Crystal record: Ba2AgCu2 (R-3m)

This crystal was built from Ba2RhCu2 (R-3m) by replacing Rh by Ag.

How was it computed?
r2SCAN: meta-GGA DFT (our DFT code), gave the structure
HSE06: hybrid DFT (our DFT code), relaxed for itself

Computing times, on virtual CPUs of a shared AMD EPYC server
Method | k-points | One run
r2SCAN (our DFT code) | 9×9×9 | 89 s on 1 CPU
r2SCAN+SOC (our DFT code) | 9×9×9 | 90 s on 2 CPUs
HSE06 (our DFT code) | 7×7×7 | 38 s on 8 CPUs
HSE12 (our DFT code) | 7×7×7 | 40 s on 8 CPUs
One run is the wall time to compute the 5-atom cell from scratch, at fixed geometry with those k-points, plus any analysis of its bands, orbitals and charges, which differs between methods.

A machine-learned potential finds that this structure, once disturbed, distorts and gains at least 11 meV per atom. The plasma energy is the unscreened one, from the bands' slopes on the Fermi surface, which was sampled on a fine grid of its own, and not on the k-mesh. It is not the plasmon's energy, which is shifted by transitions between bands. Among metals that have been measured, Drude fits to optical data mostly come within 10% of such values for simple and noble metals. They are up to about 40% lower for transition metals and their compounds, and lower still for strongly correlated ones. The mean over directions is a root mean square, and can be far from the value in any one direction: here the values in the basal plane and along c differ by a factor of up to 1.6. The product ρλ of resistivity and mean free path follows from the Fermi surface alone, which was sampled on a fine grid of its own, and not on the k-mesh. It assumes one mean free path λ for all electrons, and gives neither ρ nor λ by itself. The smaller it is, the less resistivity a thin film's or wire's surfaces add. As a guide to real films it is rough: among metals that have been measured, fits to resistivity against thickness match it for some, and are larger for most, at times tenfold. The mean over directions is a harmonic one, and can be far from the value in any one direction: here the values in the basal plane and along c differ by a factor of up to 1.7. HSE06 tends to make a metal's bands too wide and its moments too large, so a GGA is often nearer to measurement.

Where are the atoms?
data_Ba2AgCu2
_symmetry_space_group_name_H-M 'R-3m'
_symmetry_Int_Tables_number 166
_cell_length_a 4.479
_cell_length_b 4.479
_cell_length_c 28.813
_cell_angle_alpha 90
_cell_angle_beta 90
_cell_angle_gamma 120
loop_
_atom_site_label
_atom_site_fract_x
_atom_site_fract_y
_atom_site_fract_z
Cu1 0 0 0.3171
Ag1 0 0 0
Ba1 0 0 0.4233

What does the calculation predict?
Property | r2SCAN | HSE06
Formation energy (eV/atom) | −0.026 | −0.051
Volume per atom (Å³) | 33.37 | 35.02
Drude plasma energy (mean over directions), in eV | 3.01 | n/a
Resistivity times mean free path, ρλ (mean over directions), in 10⁻¹⁶ Ω m² | 25.5 | n/a

It has no band gap in r2SCAN. It has none in HSE06 or HSE12 either. Local-orbital PBEsol in the program SIESTA disagrees on the volume per atom, giving 30.53 Å³.

What is known of its stability?
At 0 K, PBEsol in our DFT code finds almost no stiffness against one strain.